Relaxed structures: CaLa3Pd12

One point defect at a time was put into CaLa3Pd12: Pd vacancy (site 5 of 5); B interstitial. The perfect cell has 32 atoms. Its lattice was held, and the atoms relaxed.

CaLa3Pd12 (P4/mmm), relaxed in r2SCAN (VASP):
{"group": "P4/mmm", "cell": {"a": 4.182, "c": 16.696}, "sites": [["Ca", "1a", 0, 0, 0], ["La", "1b", 0, 0, 0.5], ["La", "2g", 0, 0, 0.2447], ["Pd", "1c", 0.5, 0.5, 0], ["Pd", "1d", 0.5, 0.5, 0.5], ["Pd", "2h", 0.5, 0.5, 0.2486], ["Pd", "4i", 0, 0.5, 0.1219], ["Pd", "4i", 0, 0.5, 0.3739]]}

CaLa3Pd12 (P4/mmm), relaxed in PBEsol (VASP):
{"group": "P4/mmm", "cell": {"a": 4.128, "c": 16.503}, "sites": [["Ca", "1a", 0, 0, 0], ["La", "1b", 0, 0, 0.5], ["La", "2g", 0, 0, 0.2452], ["Pd", "1c", 0.5, 0.5, 0], ["Pd", "1d", 0.5, 0.5, 0.5], ["Pd", "2h", 0.5, 0.5, 0.2485], ["Pd", "4i", 0, 0.5, 0.1219], ["Pd", "4i", 0, 0.5, 0.3739]]}

A neutral Pd vacancy (site 5 of 5) in CaLa3Pd12 (P4/mmm), 32-atom cell, relaxed in r2SCAN (VASP):
31
Lattice="-4.1817 4.1817 0 -4.1817 -4.1817 0 4.1817 0 16.6958" pbc="T T T"
Pd -2.092 -2.091 0.018
Ca -4.182 0.01 0.01
Pd -2.09 2.091 0.018
Ca -4.182 4.172 0.01
Pd -4.182 -2.091 2.061
Pd -6.273 0 2.075
Pd -2.091 0 2.075
Pd -4.182 2.091 2.072
La -4.182 -0.08 4.135
La 0 0.08 4.135
Pd -2.025 -2.091 4.156
Pd -2.157 2.091 4.156
Pd -6.273 0 6.244
Pd -2.091 0 6.244
Pd -4.182 2.091 6.245
Pd -2.029 -2.091 8.344
La -4.182 -0.077 8.298
La 0 0.077 8.298
Pd -2.153 2.091 8.344
Pd 0 -2.091 10.425
Pd -2.091 0 10.414
Pd 2.091 0 10.414
Pd 0 2.091 10.424
Pd -2.096 -2.091 12.527
Pd -2.086 2.091 12.527
La -4.182 0.009 12.599
La 0 -0.009 12.599
Pd 0 2.091 14.649
Pd 0 -2.091 14.664
Pd -2.091 0 14.658
Pd 2.091 0 14.658

A neutral Pd vacancy (site 5 of 5) in CaLa3Pd12 (P4/mmm), 32-atom cell, relaxed in PBEsol (VASP):
31
Lattice="-4.1285 4.1285 0 -4.1285 -4.1285 0 4.1285 0 16.5025" pbc="T T T"
Pd -2.064 -2.064 0.018
Ca -4.128 0.009 0.011
Pd -2.065 2.064 0.018
Ca -4.128 4.119 0.011
Pd -4.128 -2.064 2.038
Pd -6.193 0 2.054
Pd -2.064 0 2.054
Pd -4.128 2.064 2.052
Pd -1.998 -2.064 4.108
La -4.128 -0.084 4.099
La 0 0.084 4.099
Pd -2.13 2.064 4.108
Pd -6.193 0 6.172
Pd -2.064 0 6.172
Pd -4.128 2.064 6.173
Pd -2.002 -2.064 8.248
La -4.128 -0.081 8.199
La 0 0.081 8.199
Pd -2.127 2.064 8.248
Pd 0 -2.064 10.302
Pd -2.064 0 10.293
Pd 2.064 0 10.293
Pd 0 2.064 10.305
Pd -2.068 -2.064 12.381
La -4.128 0.009 12.444
La 0 -0.009 12.444
Pd -2.06 2.064 12.381
Pd 0 -2.064 14.492
Pd -2.064 0 14.486
Pd 2.064 0 14.486
Pd 0 2.064 14.476

A neutral B interstitial in CaLa3Pd12 (P4/mmm), 32-atom cell, relaxed in r2SCAN (VASP):
{"group": "I4mm", "cell": {"a": 5.914, "c": 33.392}, "sites": [["B", "2a", 0, 0, 0.3134], ["Ca", "4b", 0, 0.5, 0.0008], ["La", "4b", 0, 0.5, 0.1212], ["La", "4b", 0, 0.5, 0.2474], ["La", "4b", 0, 0.5, 0.3805], ["Pd", "2a", 0, 0, 0.0005], ["Pd", "2a", 0, 0, 0.1245], ["Pd", "2a", 0, 0, 0.2481], ["Pd", "2a", 0, 0, 0.3781], ["Pd", "2a", 0, 0, 0.5004], ["Pd", "2a", 0, 0, 0.6244], ["Pd", "2a", 0, 0, 0.7499], ["Pd", "2a", 0, 0, 0.876], ["Pd", "8c", 0.2436, 0.2436, 0.8133], ["Pd", "8c", 0.2491, 0.2491, 0.9398], ["Pd", "8c", 0.2492, 0.2492, 0.6865], ["Pd", "8c", 0.25, 0.25, 0.561]]}

A neutral B interstitial in CaLa3Pd12 (P4/mmm), 32-atom cell, relaxed in PBEsol (VASP):
{"group": "I4mm", "cell": {"a": 5.839, "c": 33.005}, "sites": [["B", "2a", 0, 0, 0.3134], ["Ca", "4b", 0, 0.5, 0.0008], ["La", "4b", 0, 0.5, 0.1214], ["La", "4b", 0, 0.5, 0.2473], ["La", "4b", 0, 0.5, 0.3804], ["Pd", "2a", 0, 0, 0.0006], ["Pd", "2a", 0, 0, 0.1245], ["Pd", "2a", 0, 0, 0.2479], ["Pd", "2a", 0, 0, 0.3783], ["Pd", "2a", 0, 0, 0.5004], ["Pd", "2a", 0, 0, 0.6244], ["Pd", "2a", 0, 0, 0.7498], ["Pd", "2a", 0, 0, 0.8761], ["Pd", "8c", 0.2428, 0.2428, 0.8132], ["Pd", "8c", 0.249, 0.249, 0.9397], ["Pd", "8c", 0.2492, 0.2492, 0.6865], ["Pd", "8c", 0.2499, 0.2499, 0.5612]]}
